Relaxed structures from a DFT study of interstitial Cl in LiTaO3 (R3c)

They can include metastable forms and reference structures, such as a clean host or a free molecule. Learned potentials proposed many of the starting structures, and made any amorphous part.

A periodic cell (ClLi16O48Ta16, charge -1), relaxed in r2SCAN:
81
Lattice="5.1374 -8.8982 0 -5.1374 -8.8982 0 -5.1374 -2.9661 -9.201" pbc="T T T"
Li -2.559 -7.487 -9.123
Li -5.14 -3.04 -9.127
Ta -5.064 -14.864 -8.502
Ta -7.695 -10.452 -8.453
Ta -2.544 -10.381 -8.514
Ta -5.139 -5.953 -8.461
Li -5.106 -8.823 -7.632
O -4.221 -19.491 -7.499
O -4.099 -16.154 -7.459
O -4.452 -13.347 -7.454
O -1.56 -11.727 -7.514
O -4.208 -10.606 -7.524
O -1.948 -8.855 -7.535
O -4.487 -4.391 -7.537
O -6.652 -15.035 -7.442
O -1.604 -15.029 -7.425
O -6.706 -11.754 -7.446
O -7.075 -8.949 -7.423
O -4.021 -7.187 -7.408
Li -2.526 -13.367 -6.864
Li -0.029 -8.898 -6.873
Li -2.604 -4.508 -6.838
Ta -2.501 -16.38 -6.173
Ta -0.011 -11.877 -6.167
Ta -5.087 -11.833 -6.192
Ta -2.562 -7.418 -6.139
Li -5.106 -14.846 -5.536
O -0.77 -7.753 -5.399
O -3.169 -5.79 -5.301
O -3.205 -14.819 -5.211
O -0.988 -13.221 -5.207
O -3.469 -12.075 -5.178
O -0.623 -10.38 -5.174
O -5.741 -10.332 -5.201
O -6.022 -7.596 -5.162
O -3.492 -3.196 -5.229
O -3.495 -17.657 -5.128
O -6.065 -13.167 -5.133
O -3.478 -8.713 -5.089
Li -7.697 -10.423 -4.78
Li -5.06 -5.914 -4.59
Li -2.511 -10.386 -4.488
Ta -2.575 -13.425 -3.896
Ta -5.14 -8.919 -3.89
Ta 0.017 -8.865 -3.849
Ta -2.501 -4.343 -3.842
Cl -1.778 -6.583 -3.276
O -2.044 -2.547 -3.245
O -1.53 -14.689 -2.9
O 0.971 -13.562 -2.909
O -1.914 -11.894 -2.889
O -4.139 -10.234 -2.869
O -1.631 -9.243 -2.89
O -4.521 -7.387 -2.886
O -1.596 -17.89 -2.819
O -4.132 -13.612 -2.829
O 0.918 -10.204 -2.83
O 0.702 -7.45 -2.784
Li -0.134 -2.99 -2.445
Li 0.008 -11.874 -2.284
Li 2.566 -7.368 -2.213
O -1.422 -4.474 -2.13
Li -2.918 -7.842 -2.006
Ta 2.566 -10.363 -1.664
Ta 0.024 -14.848 -1.592
Ta -2.55 -10.519 -1.564
Ta -0.066 -5.892 -1.583
O 1.602 -11.723 -0.655
O -0.923 -1.872 -0.666
O -0.968 -16.164 -0.591
O -0.614 -13.323 -0.599
O -3.546 -11.804 -0.575
O -0.902 -10.621 -0.583
O -3.205 -8.961 -0.556
O 1.958 -8.883 -0.598
O -3.478 -6.213 -0.604
O 1.653 -6.176 -0.603
O -0.996 -7.291 -0.543
Li -2.429 -4.472 -0.425
Li 0.032 -8.914 -0.074
O -0.446 -4.738 -0.052

A periodic cell (ClLi16O48Ta16, charge +5), relaxed in HSE06:
81
Lattice="5.1374 -8.8982 0 -5.1374 -8.8982 0 -5.1374 -2.9661 -9.201" pbc="T T T"
Ta -2.544 -10.384 -9.164
Li -7.681 -7.418 -9.171
Ta -5.063 -14.883 -8.448
Ta -7.665 -10.312 -8.444
Ta -5.186 -5.952 -8.448
Li -7.68 -13.346 -7.799
O -4.105 -16.188 -7.461
O -6.771 -15.159 -7.5
O -1.655 -15.014 -7.46
O -6.571 -11.655 -7.497
O -6.999 -8.822 -7.471
O -4.565 -4.323 -7.507
O -4.127 -19.508 -7.438
O -4.518 -13.327 -7.45
O -4.111 -7.191 -7.443
O -1.797 -11.49 -7.31
O -3.863 -10.462 -7.314
O -1.942 -9.182 -7.307
Li -5.153 -8.781 -6.754
Li -4.979 -17.821 -6.749
Li -2.63 -13.45 -6.748
Cl -2.531 -10.376 -6.508
Ta -2.543 -16.318 -6.179
Ta -5.259 -12.026 -6.065
Ta 0.239 -11.919 -6.065
Ta -2.607 -7.202 -6.062
O -0.944 -13.11 -5.171
O -3.473 -12.076 -5.234
O -5.699 -10.39 -5.185
O -0.612 -10.333 -5.249
O -3.541 -8.727 -5.236
O -0.976 -7.628 -5.172
O -3.559 -17.575 -5.138
O -3.122 -14.795 -5.142
O -6.108 -13.313 -5.077
O -6.078 -7.663 -5.135
O -3.304 -5.827 -5.072
O -3.362 -3.103 -5.07
Li -2.503 -19.167 -4.595
Li -5.029 -14.922 -4.593
Li -0.097 -14.852 -4.582
Li -2.555 -10.377 -4.172
Ta -2.535 -13.33 -3.838
Ta -5.107 -8.922 -3.844
Ta -0.002 -8.895 -3.844
Ta -2.542 -4.45 -3.802
Li -2.544 -16.313 -3.28
O -1.621 -18.045 -2.906
O -1.504 -14.647 -2.906
O -4.18 -13.55 -2.897
O -1.917 -11.8 -2.863
O -4.088 -10.204 -2.854
O 1.023 -10.209 -2.9
O -1.619 -9.128 -2.859
O -4.476 -7.376 -2.899
O 0.632 -7.344 -2.911
O 0.96 -13.484 -2.816
O -1.61 -5.796 -2.814
O -1.843 -2.965 -2.82
Li -0.014 -11.798 -2.259
Li -5.035 -11.865 -2.248
Li -2.588 -7.488 -2.25
Ta 0.104 -14.765 -1.631
Ta 2.61 -10.488 -1.637
Ta -0.072 -5.9 -1.631
Ta -2.544 -10.387 -1.533
O -0.856 -16.284 -0.637
O 1.555 -11.706 -0.59
O 1.776 -8.893 -0.644
O -3.449 -6.17 -0.586
O 1.723 -5.972 -0.638
O -0.597 -4.367 -0.592
O -0.622 -13.408 -0.517
O -3.593 -11.6 -0.504
O -0.96 -10.679 -0.502
O -3.067 -8.853 -0.514
O -0.874 -7.201 -0.514
O -0.994 -1.634 -0.518
Li -4.939 -9.003 -0.074
Li -2.544 -13.15 -0.04
Li -0.149 -8.999 -0.044

A periodic cell (ClLi16O48Ta16, charge +4, net moment 1 μB), relaxed in HSE06:
81
Lattice="5.1374 -8.8982 0 -5.1374 -8.8982 0 -5.1374 -2.9661 -9.201" pbc="T T T"
Li -7.644 -7.438 -9.177
Ta -4.992 -14.826 -8.601
Ta -7.738 -10.326 -8.545
Ta -2.484 -10.331 -8.515
Ta -5.095 -6.021 -8.41
O -4.43 -13.273 -7.596
O -6.712 -11.7 -7.583
O -4.182 -19.465 -7.481
O -4.054 -16.093 -7.516
O -6.673 -14.946 -7.528
O -1.511 -11.648 -7.501
O -4.146 -10.533 -7.534
O -7.065 -8.848 -7.529
O -1.846 -8.8 -7.542
O -4.389 -4.428 -7.477
O -1.561 -15.03 -7.431
O -4.069 -7.254 -7.402
Li -5.032 -17.743 -6.993
Li -5.156 -8.886 -6.95
Li -7.617 -13.3 -6.888
Li -2.542 -13.333 -6.874
Ta -5.179 -11.836 -6.464
Ta 0.097 -12.013 -6.334
Ta -2.321 -7.231 -6.329
Ta -2.535 -16.335 -6.165
O -3.592 -17.654 -5.235
O -3.13 -14.819 -5.17
O -6.101 -13.063 -5.241
O -0.99 -13.098 -5.208
O -3.548 -12.213 -5.245
O -5.588 -10.361 -5.206
O -0.943 -10.196 -5.232
O -3.195 -8.952 -5.206
O -5.973 -7.72 -5.247
O -0.841 -7.571 -5.186
O -3.1 -5.882 -5.221
O -3.526 -3.13 -5.179
Cl -2.44 -10.261 -4.846
Li -5.085 -14.719 -4.645
Li -5.043 -5.973 -4.635
Li -2.589 -1.497 -4.636
Li -5.086 -11.859 -3.899
Ta -2.523 -4.423 -3.882
Ta -2.495 -13.394 -3.84
Ta -5.205 -8.903 -3.818
Ta 0.129 -8.738 -3.771
O -4.427 -7.385 -2.966
O -1.628 -17.954 -2.88
O -1.506 -14.696 -2.91
O 0.986 -13.553 -2.927
O -4.187 -13.444 -2.902
O -1.897 -11.845 -2.893
O -4.176 -10.257 -2.878
O 1.069 -10.167 -2.928
O 0.778 -7.283 -2.86
O -1.48 -5.704 -2.92
O -1.792 -2.883 -2.947
O -1.493 -9.039 -2.815
Li 0.046 -11.827 -2.421
Li -2.503 -7.38 -2.333
Li -2.494 -16.268 -2.183
Li 0.063 -2.91 -1.827
Ta 0.059 -14.821 -1.624
Ta -2.527 -10.376 -1.572
Ta 2.637 -10.375 -1.564
Ta 0.039 -5.885 -1.562
O 1.645 -11.731 -0.655
O -0.951 -16.128 -0.639
O -0.561 -13.312 -0.618
O -3.531 -11.66 -0.555
O -0.882 -10.61 -0.638
O -3.172 -8.835 -0.635
O 2.015 -8.845 -0.619
O -0.962 -7.182 -0.616
O -3.444 -6.124 -0.637
O 1.692 -6.109 -0.616
O -0.9 -1.713 -0.555
O -0.575 -4.369 -0.547
Li -2.493 -13.334 -0.176
Li -5.113 -8.901 -0.156
Li 0.041 -8.874 -0.249

A periodic cell (ClLi16O48Ta16, charge +3), relaxed in HSE06:
81
Lattice="5.1374 -8.8982 0 -5.1374 -8.8982 0 -5.1374 -2.9661 -9.201" pbc="T T T"
Li -7.65 -7.452 -9.16
Ta -4.999 -14.843 -8.608
Ta -7.711 -10.355 -8.539
Ta -2.492 -10.326 -8.512
Ta -5.091 -6.009 -8.406
O -4.416 -13.289 -7.617
O -6.687 -11.693 -7.571
O -4.177 -19.47 -7.497
O -4.049 -16.104 -7.521
O -6.675 -14.933 -7.535
O -1.504 -11.647 -7.515
O -4.151 -10.553 -7.54
O -7.05 -8.857 -7.537
O -1.863 -8.79 -7.529
O -4.394 -4.417 -7.467
O -1.559 -15.034 -7.428
O -4.068 -7.245 -7.408
Li -5.034 -17.755 -6.977
Li -2.538 -13.353 -6.851
Li -7.613 -13.274 -6.896
Li -5.152 -8.902 -6.929
Ta -5.115 -11.89 -6.418
Ta 0.099 -11.98 -6.324
Ta -2.328 -7.207 -6.309
Ta -2.526 -16.355 -6.159
O -5.956 -7.734 -5.25
O -3.578 -17.669 -5.228
O -6.166 -13.077 -5.247
O -1.012 -13.07 -5.22
O -3.628 -12.326 -5.226
O -5.548 -10.367 -5.198
Cl -2.427 -10.235 -5.176
O -0.831 -10.145 -5.246
O -0.823 -7.532 -5.194
O -3.136 -5.871 -5.218
O -3.538 -3.109 -5.164
O -3.105 -14.878 -5.14
O -3.157 -8.824 -5.129
Li -5.066 -14.714 -4.636
Li 2.559 -10.385 -4.612
Li -5.092 -5.96 -4.628
Ta -2.529 -13.353 -3.862
Li -5.076 -11.861 -3.884
Ta -2.53 -4.422 -3.877
Ta -5.168 -8.918 -3.82
Ta 0.105 -8.754 -3.781
O -4.43 -7.382 -2.956
O -1.61 -17.966 -2.89
O -1.507 -14.672 -2.922
O -4.207 -13.45 -2.885
O 0.974 -13.542 -2.923
O -1.901 -11.858 -2.866
O -4.182 -10.271 -2.856
O 1.071 -10.159 -2.921
O 0.752 -7.285 -2.864
O -1.503 -5.705 -2.906
O -1.796 -2.883 -2.941
O -1.51 -9.057 -2.834
Li 0.033 -11.826 -2.415
Li -2.512 -7.395 -2.317
Li -2.498 -16.26 -2.224
Li 0.062 -2.904 -1.815
Ta 0.051 -14.827 -1.633
Ta -2.521 -10.384 -1.604
Ta 2.636 -10.366 -1.563
Ta 0.035 -5.886 -1.563
O 1.647 -11.733 -0.662
O -0.963 -16.126 -0.64
O -0.569 -13.316 -0.615
O -3.536 -11.654 -0.551
O -0.878 -10.615 -0.645
O -3.159 -8.841 -0.639
O 2.009 -8.839 -0.622
O -0.959 -7.194 -0.622
O -3.456 -6.139 -0.635
O 1.687 -6.106 -0.612
O -0.578 -4.368 -0.542
O -0.904 -1.704 -0.548
Li -2.501 -13.322 -0.176
Li 0.034 -8.879 -0.202
Li -5.1 -8.892 -0.137

A periodic cell (ClLi16O48Ta16, charge +2, net moment 1 μB), relaxed in HSE06:
81
Lattice="5.1374 -8.8982 0 -5.1374 -8.8982 0 -5.1374 -2.9661 -9.201" pbc="T T T"
Li -5.114 -3.005 -9.167
Li -2.543 -7.409 -8.729
Ta -5.125 -14.828 -8.536
Ta -7.694 -10.367 -8.524
Ta -2.543 -10.349 -8.484
Ta -5.099 -5.922 -8.514
O -4.091 -16.128 -7.576
O -1.586 -15.039 -7.553
O -4.511 -13.278 -7.564
O -4.212 -10.533 -7.554
O -7.018 -8.844 -7.566
O -4.473 -4.364 -7.575
O -4.175 -19.469 -7.528
O -6.735 -15.045 -7.489
O -6.696 -11.67 -7.531
O -1.539 -11.644 -7.52
O -1.937 -8.838 -7.49
O -4.08 -7.194 -7.49
Li -2.54 -13.34 -7.154
Li -7.689 -13.344 -7.077
Li -5.122 -17.755 -6.913
Li -5.088 -8.823 -6.884
Ta -2.525 -16.376 -6.285
Ta -5.096 -11.775 -6.299
Ta 0.051 -11.838 -6.213
Ta -2.546 -7.376 -6.115
O -3.56 -17.6 -5.281
O -3.235 -14.814 -5.299
O -0.986 -13.208 -5.312
O -3.466 -12.047 -5.301
O -6.024 -13.178 -5.246
O -5.729 -10.322 -5.228
O -0.577 -10.331 -5.214
O -3.532 -8.702 -5.192
O -6.057 -7.632 -5.249
O -0.891 -7.59 -5.21
O -3.176 -5.855 -5.161
O -3.444 -3.184 -5.244
Li -5.111 -5.985 -4.666
Li -2.557 -19.218 -4.57
Li -5.087 -14.884 -4.602
Li -2.533 -10.368 -4.591
Ta -2.615 -13.423 -4.161
Ta -2.325 -4.376 -4.038
Ta -5.121 -8.884 -3.89
Ta 0.038 -8.856 -3.913
O -2.053 -11.809 -2.99
O -4.508 -7.282 -2.96
O 0.648 -7.3 -2.954
O -1.561 -17.961 -2.884
O -1.546 -14.539 -2.913
O -4.119 -13.546 -2.939
O 0.985 -13.468 -2.878
Cl 0.006 -12.17 -2.901
O -4.105 -10.168 -2.909
O 1.184 -9.989 -2.945
O -1.577 -9.121 -2.909
O -1.534 -5.702 -2.921
O -1.915 -2.881 -2.945
Li -2.586 -16.327 -2.359
Li -2.551 -7.365 -2.371
Li -5.093 -11.83 -2.306
Li -2.528 -13.306 -1.602
Ta 2.606 -10.35 -1.56
Ta -2.545 -10.323 -1.581
Ta 0.028 -5.921 -1.594
Ta -0.032 -14.917 -1.534
O -0.981 -16.203 -0.606
O -0.725 -13.395 -0.553
O -3.481 -11.75 -0.649
O 1.623 -11.645 -0.585
O -0.956 -10.571 -0.586
O -3.206 -8.822 -0.628
O 1.966 -8.817 -0.601
O -0.971 -7.225 -0.636
O -3.491 -6.127 -0.643
O 1.719 -6.048 -0.646
O -0.583 -4.377 -0.649
O -0.869 -1.681 -0.632
Li 0.033 -8.912 -0.09
Li -2.539 -4.412 -0.073

A periodic cell (ClLi16O48Ta16, charge +1), relaxed in HSE06:
81
Lattice="5.1374 -8.8982 0 -5.1374 -8.8982 0 -5.1374 -2.9661 -9.201" pbc="T T T"
Li -2.52 -7.398 -8.714
Ta -5.126 -14.81 -8.53
Ta -7.704 -10.381 -8.537
Ta -2.533 -10.35 -8.497
Ta -5.102 -5.923 -8.523
O -4.101 -16.113 -7.563
O -1.591 -15.04 -7.564
O -4.499 -13.268 -7.573
O -4.207 -10.53 -7.566
O -7.047 -8.84 -7.566
O -4.473 -4.371 -7.581
O -4.18 -19.479 -7.524
O -6.736 -15.033 -7.483
O -6.689 -11.669 -7.537
O -1.537 -11.639 -7.528
O -1.937 -8.842 -7.486
O -4.082 -7.191 -7.49
Li -2.525 -13.338 -7.089
Li -7.689 -13.344 -7.048
Li -5.117 -17.751 -6.92
Li -5.106 -8.819 -6.881
Ta -2.539 -16.346 -6.277
Ta -5.093 -11.765 -6.293
Ta 0.055 -11.845 -6.213
Ta -2.538 -7.382 -6.111
O -1.013 -13.226 -5.378
O -3.564 -17.596 -5.285
O -3.217 -14.788 -5.284
O -6.007 -13.182 -5.264
O -3.466 -12.037 -5.318
O -6.058 -7.61 -5.264
O -3.434 -3.203 -5.261
O -5.737 -10.311 -5.238
O -0.579 -10.349 -5.205
O -3.537 -8.696 -5.191
O -0.887 -7.595 -5.215
O -3.161 -5.852 -5.178
Li -5.087 -5.993 -4.724
Li -2.556 -19.21 -4.568
Li -5.06 -14.894 -4.598
Li -2.554 -10.367 -4.571
Ta -2.576 -13.366 -4.119
Ta -2.307 -4.374 -4.025
Ta -5.138 -8.858 -3.878
Ta 0.046 -8.871 -3.91
O -2.21 -11.761 -2.994
O 1.198 -9.973 -2.953
O -4.523 -7.276 -2.957
O 0.649 -7.31 -2.954
O -1.88 -2.86 -2.964
O -1.582 -17.937 -2.889
O -1.592 -14.575 -2.895
O -4.128 -13.559 -2.941
Cl 0.05 -12.347 -2.925
O -4.155 -10.106 -2.87
O -1.58 -9.113 -2.916
O -1.508 -5.723 -2.945
O 1.175 -13.578 -2.811
Li -2.58 -16.309 -2.385
Li -2.575 -7.37 -2.358
Li -5.08 -11.814 -2.308
Li -2.586 -13.296 -1.583
Ta -2.525 -10.356 -1.616
Ta 2.59 -10.358 -1.572
Ta 0.03 -5.925 -1.606
Ta -0.043 -14.864 -1.542
O -0.59 -4.384 -0.654
O -0.966 -16.186 -0.612
O -3.487 -11.749 -0.636
O 1.626 -11.652 -0.584
O -0.948 -10.572 -0.585
O -3.191 -8.824 -0.635
O 1.969 -8.818 -0.606
O -0.972 -7.218 -0.636
O -3.514 -6.136 -0.622
O 1.715 -6.045 -0.644
O -0.875 -1.682 -0.643
O -0.75 -13.406 -0.489
Li 0.028 -8.909 -0.061
Li -2.542 -4.423 -0.059
Li -5.107 -8.939 -0.009

A periodic cell (ClLi16O48Ta16, net moment 1 μB), relaxed in HSE06:
81
Lattice="5.1374 -8.8982 0 -5.1374 -8.8982 0 -5.1374 -2.9661 -9.201" pbc="T T T"
Li -2.56 -7.452 -9.172
Li -5.13 -3.008 -9.182
Ta -5.085 -14.857 -8.504
Ta -7.711 -10.419 -8.451
Ta -2.567 -10.385 -8.493
Ta -5.125 -5.937 -8.452
O -1.966 -8.853 -7.555
O -4.211 -19.482 -7.506
O -4.097 -16.158 -7.531
O -6.705 -15.06 -7.541
O -1.61 -15.03 -7.484
O -4.485 -13.322 -7.507
O -6.71 -11.725 -7.484
O -1.568 -11.71 -7.521
O -4.205 -10.614 -7.528
O -7.062 -8.881 -7.528
O -4.483 -4.36 -7.53
O -4.085 -7.212 -7.438
Li -2.562 -13.376 -6.877
Li -5.117 -8.889 -6.94
Li -0.026 -8.888 -6.876
Li -2.579 -4.504 -6.924
Ta -2.538 -16.355 -6.209
Ta -5.118 -11.876 -6.195
Ta -0.04 -11.877 -6.202
Ta -2.564 -7.389 -6.192
O -0.824 -7.717 -5.37
O -3.193 -5.768 -5.381
O -5.729 -10.322 -5.252
O -3.52 -17.646 -5.205
O -3.185 -14.805 -5.247
O -6.115 -13.167 -5.163
O -1.012 -13.186 -5.214
O -3.501 -12.089 -5.205
O -0.632 -10.363 -5.22
O -3.52 -8.68 -5.164
O -6.042 -7.64 -5.241
O -3.518 -3.128 -5.204
Li -5.073 -14.855 -4.919
Li -7.67 -10.357 -4.618
Li -5.086 -5.926 -4.629
Li -2.544 -10.364 -4.545
Ta -2.593 -13.399 -3.892
Ta -5.147 -8.919 -3.9
Ta 0.03 -8.924 -3.886
Ta -2.618 -4.301 -3.925
Cl -1.821 -6.536 -3.316
O -1.956 -2.675 -3.127
O 0.901 -13.577 -2.989
O -1.621 -17.949 -2.9
O -1.595 -14.678 -2.906
O -4.242 -13.619 -2.936
O -1.957 -11.885 -2.902
O -4.122 -10.193 -2.899
O 0.984 -10.226 -2.903
O -1.605 -9.217 -2.923
O -4.569 -7.375 -2.925
O 0.692 -7.446 -2.871
Li -5.175 -11.851 -2.382
Li -0.004 -11.88 -2.286
Li 2.569 -7.42 -2.264
O -1.685 -4.807 -2.135
Li -2.942 -7.786 -2.013
Ta -0.022 -14.85 -1.601
Ta -2.531 -10.472 -1.569
Ta 2.577 -10.374 -1.617
Ta 0.013 -5.96 -1.559
O 1.608 -11.72 -0.66
O -0.917 -1.794 -0.657
O -1.007 -16.154 -0.615
O -0.601 -13.305 -0.644
O -3.521 -11.721 -0.574
O -0.884 -10.614 -0.626
O -3.181 -8.931 -0.576
O 1.955 -8.876 -0.616
O -1 -7.257 -0.588
O -3.538 -6.25 -0.629
O 1.66 -6.184 -0.642
O -0.369 -4.532 -0.323
Li -2.482 -4.538 -0.231
Li 0.018 -8.91 -0.012

A periodic cell (ClLi16O48Ta16, charge -1), relaxed in HSE06:
81
Lattice="5.1374 -8.8982 0 -5.1374 -8.8982 0 -5.1374 -2.9661 -9.201" pbc="T T T"
Li -7.645 -16.271 -9.136
Li -5.074 -11.831 -9.133
Ta -5.15 -14.809 -8.512
Ta -2.554 -10.377 -8.457
Ta -5.149 -5.854 -8.497
Ta -7.66 -10.342 -8.449
Li -5.223 -17.811 -7.654
O -4.119 -16.126 -7.521
O -6.753 -15.069 -7.532
O -4.492 -13.287 -7.511
O -6.694 -11.689 -7.491
O -4.218 -10.6 -7.532
O -4.528 -4.374 -7.457
O -4.121 -19.462 -7.421
O -1.617 -14.988 -7.449
O -1.591 -11.654 -7.419
O -7.03 -8.833 -7.449
O -2.058 -8.79 -7.415
O -4.195 -7.124 -7.441
Li -2.574 -13.299 -6.873
Li -2.556 -4.479 -6.88
Li -5.066 -8.898 -6.845
Ta -2.624 -16.294 -6.19
Ta -5.123 -11.868 -6.163
Ta 0.022 -11.778 -6.165
Ta -2.57 -7.416 -6.141
Li -5.135 -5.898 -5.544
O -3.154 -5.698 -5.399
O -3.677 -8.729 -5.295
O -3.593 -17.586 -5.189
O -3.201 -14.764 -5.183
O -0.976 -13.152 -5.203
O -6.113 -13.128 -5.167
O -3.481 -12.052 -5.201
O -5.745 -10.324 -5.226
O -0.67 -10.314 -5.165
O -6.121 -7.575 -5.133
O -1.002 -7.566 -5.086
O -3.521 -3.105 -5.123
Li -7.67 -10.354 -4.781
Li -2.623 -10.323 -4.601
Li -0.025 -5.881 -4.498
Ta -2.503 -13.317 -3.892
Ta 0.014 -8.892 -3.885
Ta -5.265 -8.889 -3.844
Ta -2.607 -4.456 -3.844
Cl -3.679 -7.144 -3.267
O -1.894 -18.308 -3.238
O -4.144 -13.519 -2.881
O -1.941 -11.776 -2.903
O -4.152 -10.154 -2.901
O -1.606 -9.13 -2.879
O 0.641 -7.367 -2.871
O -1.45 -5.673 -2.885
O -1.551 -14.545 -2.822
O 0.976 -13.472 -2.78
O 0.887 -10.214 -2.813
O -1.913 -3.005 -2.828
Li -2.477 -16.416 -2.457
Li -5.136 -11.853 -2.295
Li -0.038 -11.889 -2.224
O -0.555 -16.773 -2.148
Li -2.018 -7.507 -2.012
Ta 2.554 -10.398 -1.661
Ta -0.001 -14.906 -1.581
Ta -2.569 -10.356 -1.591
Ta 0.107 -5.852 -1.56
O 2.103 -8.763 -0.668
O -0.933 -1.659 -0.65
O -0.595 -13.276 -0.603
O -3.572 -11.649 -0.591
O 1.575 -11.643 -0.592
O -0.943 -10.567 -0.586
O -3.137 -8.803 -0.61
O -0.918 -7.181 -0.553
O 1.704 -6.077 -0.569
O -0.611 -4.369 -0.586
Li -5.19 -8.765 -0.456
O -3.476 -6.125 -0.533
O -0.827 -15.807 -0.063
Li -2.571 -4.416 -0.088

A periodic cell (ClLi16O48Ta16, charge +5), relaxed in DD-RSH-CAM:
81
Lattice="5.1374 -8.8982 0 -5.1374 -8.8982 0 -5.1374 -2.9661 -9.201" pbc="T T T"
Ta -2.543 -10.384 -9.177
Li -7.68 -7.418 -9.179
Ta -5.072 -14.886 -8.449
Ta -7.656 -10.319 -8.445
Ta -5.185 -5.941 -8.445
Li -7.681 -13.346 -7.813
O -4.099 -16.173 -7.457
O -6.769 -15.176 -7.502
O -1.645 -15.028 -7.456
O -6.557 -11.646 -7.499
O -7.016 -8.825 -7.465
O -4.581 -4.317 -7.509
O -4.106 -19.526 -7.431
O -4.543 -13.337 -7.442
O -4.106 -7.165 -7.437
O -1.805 -11.472 -7.294
O -3.844 -10.462 -7.298
O -1.953 -9.199 -7.292
Li -4.953 -17.827 -6.744
Li -2.648 -13.471 -6.743
Li -5.164 -8.755 -6.747
Cl -2.534 -10.377 -6.535
Ta -2.542 -16.316 -6.182
Ta -5.262 -12.033 -6.058
Ta 0.245 -11.919 -6.056
Ta -2.612 -7.198 -6.054
O -0.944 -13.093 -5.166
O -3.494 -12.112 -5.238
O -5.685 -10.4 -5.178
O -0.566 -10.332 -5.249
O -3.564 -8.693 -5.239
O -0.991 -7.636 -5.167
O -3.564 -17.557 -5.136
O -3.107 -14.8 -5.139
O -6.115 -13.305 -5.063
O -6.091 -7.675 -5.132
O -3.292 -5.826 -5.059
O -3.364 -3.113 -5.057
Li -2.503 -19.159 -4.602
Li -5.024 -14.928 -4.601
Li -0.104 -14.855 -4.591
Li -2.554 -10.378 -4.183
Ta -2.534 -13.331 -3.843
Ta -5.107 -8.918 -3.848
Ta 0 -8.894 -3.846
Ta -2.544 -4.45 -3.792
Li -2.543 -16.313 -3.293
O -1.615 -18.063 -2.912
O -1.493 -14.634 -2.912
O -4.168 -13.563 -2.891
O -1.936 -11.799 -2.868
O -4.078 -10.19 -2.862
O 1.029 -10.192 -2.893
O -1.612 -9.145 -2.865
O -4.492 -7.379 -2.893
O 0.616 -7.34 -2.916
O 0.97 -13.495 -2.804
O -1.604 -5.78 -2.801
O -1.859 -2.969 -2.807
Li -5.029 -11.866 -2.26
Li -0.017 -11.793 -2.271
Li -2.591 -7.493 -2.262
Ta 0.11 -14.766 -1.633
Ta 2.605 -10.489 -1.634
Ta -0.073 -5.897 -1.631
Ta -2.543 -10.385 -1.542
O -0.868 -16.274 -0.637
O 1.543 -11.688 -0.584
O 1.793 -8.886 -0.64
O -3.459 -6.188 -0.58
O 1.722 -5.988 -0.637
O -0.575 -4.365 -0.587
O -0.61 -13.412 -0.518
O -3.598 -11.583 -0.505
O -0.973 -10.69 -0.503
O -3.053 -8.857 -0.515
O -0.878 -7.189 -0.514
O -1.002 -1.643 -0.519
Li -2.546 -13.137 -0.058
Li -4.929 -9.008 -0.09
Li -0.159 -9.006 -0.063

A periodic cell (ClLi16O48Ta16, charge +3), relaxed in DD-RSH-CAM:
81
Lattice="5.1374 -8.8982 0 -5.1374 -8.8982 0 -5.1374 -2.9661 -9.201" pbc="T T T"
Li -7.651 -7.454 -9.17
Ta -4.999 -14.841 -8.607
Ta -7.708 -10.357 -8.539
Ta -2.493 -10.325 -8.513
Ta -5.088 -6.008 -8.408
O -4.434 -13.292 -7.611
O -6.678 -11.675 -7.562
O -4.166 -19.483 -7.493
O -4.041 -16.09 -7.521
O -6.664 -14.947 -7.53
O -1.495 -11.631 -7.518
O -4.14 -10.568 -7.536
O -7.067 -8.859 -7.535
O -1.877 -8.792 -7.528
O -4.41 -4.42 -7.461
O -1.546 -15.05 -7.426
O -4.059 -7.228 -7.406
Li -5.029 -17.754 -6.991
Li -2.539 -13.356 -6.858
Li -7.61 -13.271 -6.908
Li -5.153 -8.902 -6.939
Ta -5.11 -11.891 -6.413
Ta 0.096 -11.982 -6.33
Ta -2.322 -7.208 -6.312
Ta -2.526 -16.354 -6.161
O -3.586 -17.654 -5.225
O -6.174 -13.059 -5.241
O -1.025 -13.049 -5.221
O -3.643 -12.346 -5.219
O -5.524 -10.373 -5.188
Cl -2.421 -10.226 -5.174
O -0.846 -10.129 -5.247
O -5.966 -7.755 -5.248
O -0.827 -7.535 -5.192
O -3.117 -5.874 -5.217
O -3.555 -3.123 -5.161
O -3.083 -14.882 -5.137
O -3.137 -8.828 -5.128
Li -5.061 -14.71 -4.645
Li 2.543 -10.387 -4.619
Li -5.091 -5.966 -4.635
Ta -2.531 -13.35 -3.864
Li -5.077 -11.865 -3.886
Ta -2.528 -4.423 -3.878
Ta -5.171 -8.924 -3.815
Ta 0.102 -8.747 -3.78
O -4.447 -7.388 -2.954
O -1.603 -17.979 -2.886
O -1.5 -14.653 -2.918
O 0.985 -13.558 -2.919
O -4.198 -13.463 -2.883
O -1.914 -11.861 -2.859
O 1.074 -10.141 -2.92
O 0.735 -7.286 -2.859
O -1.496 -5.688 -2.903
O -1.815 -2.882 -2.941
O -4.177 -10.26 -2.849
O -1.503 -9.067 -2.829
Li 0.033 -11.826 -2.425
Li -2.514 -7.396 -2.322
Li -2.498 -16.256 -2.233
Li 0.064 -2.903 -1.815
Ta 0.051 -14.826 -1.632
Ta -2.52 -10.385 -1.602
Ta 2.635 -10.365 -1.563
Ta 0.034 -5.883 -1.564
O 1.639 -11.714 -0.657
O -0.973 -16.111 -0.641
O -0.552 -13.318 -0.611
O -3.543 -11.644 -0.551
O -0.887 -10.629 -0.64
O -3.142 -8.847 -0.632
O 2.023 -8.84 -0.62
O -0.967 -7.177 -0.62
O -3.469 -6.157 -0.63
O 1.676 -6.118 -0.609
O -0.911 -1.717 -0.552
O -0.561 -4.367 -0.541
Li -2.499 -13.323 -0.194
Li -5.101 -8.891 -0.153
Li 0.032 -8.878 -0.211
